Relaxed structures: CaLa2Ag6

A uniaxial stress strained CaLa2Ag6 along [11-20]. Positive strain is tensile. Indices refer to the conventional cell of the ordered crystal (P6/mmm). On the hexagonal axes of the simpler crystal in which Ca and La aren't told apart, [11-20] is of the type <10-10>. The atoms and the rest of the lattice relaxed, so that the only stress is the imposed one.

CaLa2Ag6 (P6/mmm), relaxed in r2SCAN:
{"group": "P6/mmm", "cell": {"a": 8.255, "c": 3.731}, "sites": [["Ag", "6k", 0, 0.3316, 0.5], ["Ca", "1a", 0, 0, 0], ["La", "2c", "1/3", "2/3", 0]]}

CaLa2Ag6 (P6/mmm), relaxed in PBEsol:
{"group": "P6/mmm", "cell": {"a": 8.248, "c": 3.528}, "sites": [["Ag", "6k", 0, 0.3317, 0.5], ["Ca", "1a", 0, 0, 0], ["La", "2c", "1/3", "2/3", 0]]}

CaLa2Ag6 (P6/mmm), relaxed in HSE06:
{"group": "P6/mmm", "cell": {"a": 8.342, "c": 3.745}, "sites": [["Ag", "6k", 0, 0.3321, 0.5], ["Ca", "1a", 0, 0, 0], ["La", "2c", "1/3", "2/3", 0]]}

CaLa2Ag6 (P6/mmm), -0.8% uniaxial strain along [11-20], relaxed in r2SCAN:
{"group": "Cmmm", "cell": {"a": 8.189, "b": 14.376, "c": 3.739}, "sites": [["Ag", "4h", 0.1692, 0.5, 0.5], ["Ag", "8q", 0.1666, 0.1659, 0.5], ["Ca", "2a", 0, 0, 0], ["La", "4i", 0, 0.3337, 0]]}

CaLa2Ag6 (P6/mmm), -0.8% uniaxial strain along [11-20], relaxed in PBEsol:
{"group": "Cmmm", "cell": {"a": 8.182, "b": 14.351, "c": 3.539}, "sites": [["Ag", "4h", 0.169, 0.5, 0.5], ["Ag", "8q", 0.1665, 0.1659, 0.5], ["Ca", "2a", 0, 0, 0], ["La", "4i", 0, 0.3336, 0]]}

CaLa2Ag6 (P6/mmm), -0.8% uniaxial strain along [11-20], relaxed in HSE06:
{"group": "Cmmm", "cell": {"a": 8.275, "b": 14.534, "c": 3.752}, "sites": [["Ag", "4h", 0.1688, 0.5, 0.5], ["Ag", "8q", 0.1669, 0.1661, 0.5], ["Ca", "2a", 0, 0, 0], ["La", "4i", 0, 0.3338, 0]]}

CaLa2Ag6 (P6/mmm), -1.6% uniaxial strain along [11-20], relaxed in r2SCAN:
{"group": "Cmmm", "cell": {"a": 8.123, "b": 14.45, "c": 3.749}, "sites": [["Ag", "4h", 0.1701, 0.5, 0.5], ["Ag", "8q", 0.1674, 0.1659, 0.5], ["Ca", "2a", 0, 0, 0], ["La", "4i", 0, 0.334, 0]]}

CaLa2Ag6 (P6/mmm), -1.6% uniaxial strain along [11-20], relaxed in PBEsol:
{"group": "Cmmm", "cell": {"a": 8.116, "b": 14.409, "c": 3.554}, "sites": [["Ag", "4h", 0.1697, 0.5, 0.5], ["Ag", "8q", 0.1672, 0.1659, 0.5], ["Ca", "2a", 0, 0, 0], ["La", "4i", 0, 0.3338, 0]]}

CaLa2Ag6 (P6/mmm), -1.6% uniaxial strain along [11-20], relaxed in HSE06:
{"group": "Cmmm", "cell": {"a": 8.208, "b": 14.608, "c": 3.762}, "sites": [["Ag", "4h", 0.1697, 0.5, 0.5], ["Ag", "8q", 0.1676, 0.1661, 0.5], ["Ca", "2a", 0, 0, 0], ["La", "4i", 0, 0.3343, 0]]}

CaLa2Ag6 (P6/mmm), -2.4% uniaxial strain along [11-20], relaxed in r2SCAN:
{"group": "Cmmm", "cell": {"a": 8.057, "b": 14.518, "c": 3.761}, "sites": [["Ag", "4h", 0.1709, 0.5, 0.5], ["Ag", "8q", 0.1681, 0.1659, 0.5], ["Ca", "2a", 0, 0, 0], ["La", "4i", 0, 0.3343, 0]]}

CaLa2Ag6 (P6/mmm), -2.4% uniaxial strain along [11-20], relaxed in PBEsol:
{"group": "Cmmm", "cell": {"a": 8.05, "b": 14.458, "c": 3.574}, "sites": [["Ag", "4h", 0.1704, 0.5, 0.5], ["Ag", "8q", 0.1679, 0.166, 0.5], ["Ca", "2a", 0, 0, 0], ["La", "4i", 0, 0.334, 0]]}

CaLa2Ag6 (P6/mmm), -2.4% uniaxial strain along [11-20], relaxed in HSE06:
{"group": "Cmmm", "cell": {"a": 8.142, "b": 14.672, "c": 3.775}, "sites": [["Ag", "4h", 0.1705, 0.5, 0.5], ["Ag", "8q", 0.1684, 0.1662, 0.5], ["Ca", "2a", 0, 0, 0], ["La", "4i", 0, 0.3347, 0]]}

CaLa2Ag6 (P6/mmm), -2.4% uniaxial strain along [11-20], other dimensions held, relaxed in r2SCAN:
{"group": "Cmmm", "cell": {"a": 8.057, "b": 14.297, "c": 3.731}, "sites": [["Ag", "4h", 0.1701, 0.5, 0.5], ["Ag", "8q", 0.1672, 0.1658, 0.5], ["Ca", "2a", 0, 0, 0], ["La", "4i", 0, 0.3339, 0]]}

CaLa2Ag6 (P6/mmm), -2.4% uniaxial strain along [11-20], other dimensions held, relaxed in PBEsol:
{"group": "Cmmm", "cell": {"a": 8.05, "b": 14.286, "c": 3.528}, "sites": [["Ag", "4h", 0.1699, 0.5, 0.5], ["Ag", "8q", 0.1671, 0.1658, 0.5], ["Ca", "2a", 0, 0, 0], ["La", "4i", 0, 0.3338, 0]]}

CaLa2Ag6 (P6/mmm), -2.4% uniaxial strain along [11-20], other dimensions held, relaxed in HSE06:
{"group": "Cmmm", "cell": {"a": 8.142, "b": 14.448, "c": 3.745}, "sites": [["Ag", "4h", 0.1697, 0.5, 0.5], ["Ag", "8q", 0.1674, 0.1661, 0.5], ["Ca", "2a", 0, 0, 0], ["La", "4i", 0, 0.3342, 0]]}
